Computed properties of Zr4I8Br3Cl (Cm)

Zr4I8Br3Cl was modelled from ZrI2Cl (Amm2) by replacing 75% of the Cl by Br in an ordered pattern.

Method
VASP relaxed the cell in HSE06+D3, with PBE PAW potentials (Cl, Br, Zr_sv, I_GW), a 450 eV cutoff, Gaussian smearing of 0.1 eV, 25% exact exchange screened at 0.2 1/Å, and energies, forces and stresses corrected to twice the k-points along each axis by r2SCAN's change. A copy was also relaxed with r2SCAN+D3(BJ) (VASP).

Computing times, on virtual CPUs of a shared Intel Xeon server
Method | k-points | One run
HSE06+D3 (VASP) | 2×2×2 | 7.5 min on 16 CPUs
r2SCAN+D3(BJ) (VASP) | 5×5×5 | 5.7 min on 16 CPUs
One run is the wall time to compute the 16-atom cell from scratch, at fixed geometry with those k-points, plus any analysis of its bands, orbitals and charges, which differs between methods. Semilocal runs correct the energies, forces and stresses of HSE06+D3 (VASP) for a coarse k-mesh, and a single run's time leaves them out.

Spin-orbit coupling is left out of the properties listed below, though the crystal holds I. The formation energy's elemental references include the Br2 molecule and the I2 molecule. HSE06+D3 (VASP): In tests on layered crystals, this functional mostly had a layer's own lattice within 1%, but put the layers 2 to 3% too far apart. The HSE06+D3 k-mesh is coarse, which can put its gap about 0.1 eV off. A review of the runs doubts the band gap from r2SCAN+D3(BJ) (VASP), as the cell may not be fully relaxed.

Structure
data_Zr4I8Br3Cl
_symmetry_space_group_name_H-M 'Cm'
_symmetry_Int_Tables_number 8
_cell_length_a 14.723
_cell_length_b 13.017
_cell_length_c 7.52
_cell_angle_alpha 90
_cell_angle_beta 120.68
_cell_angle_gamma 90
loop_
_atom_site_label
_atom_site_fract_x
_atom_site_fract_y
_atom_site_fract_z
Br1 0.0985 0 0.9979
Br2 0.6033 0 0.008
Cl1 0.3865 0 0.2746
Br3 0.9017 0 0.3026
Zr1 0.2488 0.1143 0.9971
Zr2 0.2517 0.3847 0.0027
I1 0.2518 0.2482 0.3153
I2 0.2496 0 0.673
I3 0.7528 0 0.6801
I4 0.0877 0.2518 0.6895
I5 0.4138 0.248 0.018

Properties
Property | Method and value
Band gap (eV) | HSE06+D3 gives 1.02, r2SCAN+D3(BJ) gives 0.26
Formation energy (eV/atom) | r2SCAN+D3(BJ) gives −1.549
Volume per atom (Å³) | HSE06+D3 gives 38.73, r2SCAN+D3(BJ) gives 36.59

In HSE06+D3 the valence edge is mainly Zr d; the conduction edge is mainly Zr d. Rev-vdW-DF2 in the program VASP disagrees on the band gap, giving 0.00 eV.